Cubic Zn2Si from first principles

Zn2Si was built from Au2Pb (Fd-3m) by replacing Pb by Ge, then replacing Au by Zn, then replacing Ge by Si.

We optimised the atoms and lattice with plane-wave PBEsol, keeping the symmetry. For comparison we relaxed it with the machine-learned potential PET-MAD-S 1.6.

Computing times, on virtual CPUs of a shared Intel Xeon (Granite Rapids) server
Method | k-points | One run
PBEsol | 13×13×13 | 37 s on 1 CPU
PET-MAD-S 1.6 | n/a | under 1 s on 1 CPU
One run is the wall time to compute the 6-atom cell from scratch, at fixed geometry with those k-points, plus any analysis of its bands, orbitals and charges, which differs between methods.

A machine-learned potential finds that this structure, once disturbed, distorts and gains at least 154 meV per atom. The density of states is a broadened average over interpolated bands, and can be 20% or more from the value at the Fermi level itself. The k-mesh alone changes the proportions of a cell here by 2.9%, so axial ratios and single lattice constants are uncertain by about that much.

Property | Method and value
Formation energy (eV/atom) | PBEsol gives 0.338, PET-MAD-S 1.6 gives 0.430
Volume per atom (Å³) | PBEsol gives 15.23, PET-MAD-S 1.6 gives 15.20
Density of states at E_F (states/eV per atom) | PBEsol gives 0.38
Highest phonon at Γ (cm⁻¹) | PBEsol gives 300, PET-MAD-S 1.6 gives 311

It has no band gap in PBEsol.

At 0 K, PBEsol finds it unstable, with imaginary vibration at the zone centre (down to 69i cm⁻¹). In PBEsol it is unstable against its elements.

The crystal is cubic (Fd-3m). Its primitive cell in POSCAR format:
Zn2Si
1.0
3.5746 0 3.5746
3.5746 0 -3.5746
-3.5746 3.5746 0
Zn Si
4 2
Direct
0.375 0.125 0.75
0.375 0.625 0.25
0.875 0.625 0.25
0.375 0.625 0.75
0.75 0.25 0.5
0 0 0